Relaxed structures: In2O3

In In2O3, one In atom in 12 was replaced by Si, Ge or Hg. All runs used one cell of 30 atoms, in which the atoms and the lattice relaxed.

Si substituting for In in In2O3 (R-3c), 1 in 12, relaxed in r2SCAN (VASP):
30
Lattice="-5.4639 0 0 2.7319 -4.7318 0 0 0 14.4855" pbc="T T T"
In -2.732 -1.577 0.356
O 0.794 -4.536 1.097
O -1.593 -3.152 1.097
O 0.799 -1.776 1.097
In 0 0 1.986
In 0 -3.155 2.707
O -3.53 -3.322 3.565
O -0.822 -1.395 3.565
O -3.844 -0.014 3.565
In -2.732 -1.577 4.483
In 0 0 5.131
O -1.925 -2.994 6.072
O -4.362 -1.568 6.072
O -1.909 -0.17 6.072
In 0 -3.155 6.957
In -2.732 -1.577 7.598
O -0.76 -4.572 8.585
O 1.608 -3.103 8.585
O -0.848 -1.788 8.585
In 0 0 9.298
In 0 -3.155 10.139
O 1.255 -4.693 11.064
O -1.96 -3.472 11.064
O 0.705 -1.298 11.064
In -2.732 -1.577 11.766
Si 0 0 12.285
O -3.402 -3.283 13.146
O -0.92 -1.305 13.146
O -3.874 -0.145 13.146
In 0 -3.155 13.991

Ge substituting for In in In2O3 (R-3c), 1 in 12, relaxed in r2SCAN (VASP):
30
Lattice="-5.494 0 0 2.747 -4.7579 0 0 0 14.5319" pbc="T T T"
In -2.747 -1.586 0.371
O 0.805 -4.566 1.134
O -1.61 -3.172 1.134
O 0.805 -1.778 1.134
In 0 0 2.024
In 0 -3.172 2.743
O -3.551 -3.343 3.592
O -0.824 -1.404 3.592
O -3.866 -0.011 3.592
In -2.747 -1.586 4.495
In 0 0 5.16
O -1.936 -3.006 6.079
O -4.382 -1.579 6.079
O -1.923 -0.173 6.079
In 0 -3.172 6.948
In -2.747 -1.586 7.611
O -0.779 -4.594 8.571
O 1.621 -3.135 8.571
O -0.842 -1.787 8.571
In 0 0 9.313
In 0 -3.172 10.11
O 1.212 -4.728 11.041
O -1.954 -3.444 11.041
O 0.741 -1.344 11.041
In -2.747 -1.586 11.785
Ge 0 0 12.356
O -3.456 -3.197 13.237
O -0.997 -1.395 13.237
O -3.787 -0.167 13.237
In 0 -3.172 14.102

Hg substituting for In in In2O3 (R-3c), 1 in 12, spin-polarized, relaxed in r2SCAN (VASP):
30
Lattice="-5.5424 0 0 2.7712 -4.7998 0 0 0 14.6364" pbc="T T T"
In -2.771 -1.6 0.391
O 0.828 -4.623 1.251
O -1.646 -3.205 1.251
O 0.819 -1.771 1.251
In 0 0 2.121
In 0 -3.2 2.819
O 1.949 -3.376 3.674
O -0.822 -1.424 3.674
O -3.898 0 3.674
In -2.771 -1.6 4.539
In 0 0 5.243
O -1.949 -3.021 6.092
O -4.413 -1.601 6.092
O -1.952 -0.178 6.092
In 0 -3.2 6.949
In -2.771 -1.6 7.666
O -0.834 -4.62 8.505
O 1.647 -3.212 8.505
O -0.813 -1.768 8.505
In 0 0 9.414
In 0 -3.2 10.055
O -1.952 -3.321 10.894
O -4.671 -1.449 10.894
O -1.691 -0.03 10.894
In -2.771 -1.6 11.849
Hg 0 0 12.607
O -3.646 -2.923 13.437
O -1.188 -1.696 13.437
O -3.48 -0.181 13.437
In 0 -3.2 14.339

Hg substituting for In in In2O3 (R-3c), 1 in 12, spin-polarized, relaxed in PBE (VASP):
30
Lattice="-5.6046 0 0 2.8023 -4.8537 0 0 0 14.8257" pbc="T T T"
In -2.802 -1.618 0.395
O 0.836 -4.674 1.269
O -1.664 -3.241 1.269
O 0.828 -1.793 1.269
In 0 0 2.149
In 0 -3.236 2.856
O 1.971 -3.415 3.722
O -0.831 -1.439 3.722
O -3.943 0 3.722
In -2.802 -1.618 4.597
In 0 0 5.31
O -1.972 -3.054 6.171
O -4.462 -1.619 6.171
O -1.973 -0.18 6.171
In 0 -3.236 7.038
In -2.802 -1.618 7.764
O -0.842 -4.672 8.614
O 1.665 -3.247 8.614
O -0.822 -1.788 8.614
In 0 0 9.536
In 0 -3.236 10.184
O -1.974 -3.356 11.031
O -4.722 -1.466 11.031
O -1.711 -0.031 11.031
In -2.802 -1.618 12.003
Hg 0 0 12.769
O -3.686 -2.955 13.612
O -1.202 -1.715 13.612
O -3.519 -0.184 13.612
In 0 -3.236 14.526
